Crystal record: Be8NbCr3 (P3m1)

The starting structure is Materials Project mp-1227423.

VASP relaxed the atoms and the lattice in PBE, with PBE PAW potentials (Be, Cr_pv, Nb_pv), a 520 eV cutoff, Gaussian smearing of 0.1 eV and 7×7×4 k-points along the computed cell's own vectors. The spins are collinear and spin–orbit coupling is left out, so no moment has an orbital part. An atom's moment is the part within a sphere round it, so the atoms' moments needn't add up to the cell's. In a test, a search of spin orders like the one below ended with antiparallel spins for three in four known antiferromagnets, and with parallel ones for seven in eight ferromagnets.

Computing times, on virtual CPUs of a shared Intel Xeon server
Method | k-points | Work | Runs | Total CPU time
PBE (VASP) | 7×7×4 | 1 cell of 12 atoms, relaxed | 6 | 2.1 h
A total includes any relaxation, mostly from another method's geometry, and further runs for band edges, spin states, other properties or references, whose cells and meshes can differ.

The PBE formation energy is against the pure elements, each relaxed by the same method, and has no fitted corrections. In a test on known compounds, such values lay typically 0.05 eV per atom from measured enthalpies, and over 0.18 in one case of ten. It doesn't show whether the crystal is stable against other compounds.

The crystal is trigonal (P3m1). Its 12-atom cell in extended XYZ format, in Å:
12
Lattice="4.3184 0 0 -2.1592 3.7398 0 0 0 7.081" pbc="T T T"
Be 0 2.493 3.508
Be 0 2.493 0.012
Be 2.159 0.025 5.386
Be 1.101 1.857 5.386
Be 3.217 1.857 5.386
Be 0 1.224 1.715
Be -1.099 3.128 1.715
Be 1.099 3.128 1.715
Cr 2.159 1.247 2.992
Cr 2.159 1.247 0.472
Cr 0 0 6.674
Nb 0 0 3.985

Spin moments in μB, in the same order of atoms:
PBE: 0.00 0.00 0.00 0.00 0.00 0.00 0.00 0.00 0.00 0.00 0.00 0.00

Net spin moment of the 12-atom cell: PBE gives 0.00 μB
Formation energy: PBE gives −0.189 eV/atom
Volume: PBE gives 9.53 Å³ per atom

In PBE the state given has no atom with a moment of 0.1 μB or more, and no gap or one of under 0.1 eV. Its spins started with sizes of 3 μB on Cr. The crystal was first relaxed from a start with parallel spins, and two other patterns of signs were then tried at that geometry. The first state is the one given. The nearest other had antiparallel spins that cancel, and lay within 1 meV per atom of Cr of it, above or below. So small a difference leaves the true order open. The relaxation kept the symmetry of the atoms and their starting spins. Any distortions of under 0.02 Å were then averaged out.